Relaxed structures: Hf3TiO8

One point defect at a time was put into Hf3TiO8: O vacancy (4-fold site); Hf vacancy (8-fold site); H interstitial. The perfect cell has 24 atoms. Its lattice was held, and the atoms relaxed.

Hf3TiO8 (I-42m), relaxed in PBEsol (VASP):
{"group": "I-42m", "cell": {"a": 4.985, "c": 10.294}, "sites": [["Hf", "2b", 0, 0, 0.5], ["Hf", "4d", 0, 0.5, 0.25], ["O", "8i", 0.2095, 0.2095, 0.3446], ["O", "8i", 0.2247, 0.2247, 0.0937], ["Ti", "2a", 0, 0, 0]]}

A neutral O vacancy (4-fold site) in Hf3TiO8 (I-42m), 24-atom cell, relaxed in PBEsol (VASP):
23
Lattice="0 3.5246 -5.1469 0 -3.5246 -5.1469 -7.0492 0 0" pbc="T T T"
O -1.704 -0.192 -8.654
O -5.238 0.177 -8.706
Ti -1.797 -1.762 -7.696
Ti -5.442 1.762 -7.683
Hf -1.818 1.762 -7.705
O -3.413 -1.762 -6.766
O -3.724 1.762 -6.781
O -0.203 -1.762 -6.702
O -5.345 -0.186 -6.174
O -1.75 0.326 -6.096
Hf -3.567 0.016 -5.177
Hf -0.023 -3.485 -5.107
Hf -0.023 -0.039 -5.107
O -3.102 -1.762 -4.278
O -6.705 1.762 -4.276
O -3.762 1.762 -4.163
O -0.153 -1.762 -4.005
O -5.238 -0.177 -3.559
O -1.704 0.192 -3.507
Hf -5.299 1.762 -2.621
O -5.345 0.186 -1.027
O -1.75 -0.326 -0.95
Hf -3.567 -0.016 -0.03

A neutral H interstitial in Hf3TiO8 (I-42m), 24-atom cell, spin-polarized, relaxed in PBEsol (VASP):
25
Lattice="0 3.5246 -5.1469 0 -3.5246 -5.1469 -7.0492 0 0" pbc="T T T"
O -1.713 -0.098 -8.759
O -4.977 0.223 -8.525
H -4.224 0.477 -7.873
Hf -5.389 -1.767 -7.675
Ti -1.885 -1.687 -7.748
O -3.757 1.597 -6.855
O -0.248 -1.891 -6.763
O -3.483 -1.845 -6.79
O -0.002 1.688 -6.643
O -1.818 0.13 -6.192
O -5.395 -0.36 -6.05
Hf -0.199 -3.459 -5.216
Hf -3.586 -3.442 -5.172
Hf -3.609 0.073 -5.185
Hf -0.092 0.101 -5.097
O -3.137 -1.695 -4.279
O -3.655 1.822 -4.194
O -6.686 1.906 -4.181
O -0.071 -1.747 -4.082
O -5.159 -0.04 -3.566
O -1.635 0.2 -3.546
Hf -1.817 -1.744 -2.61
Ti -5.524 -1.497 -2.495
O -1.901 -0.312 -1.03
O -5.381 0.113 -0.99
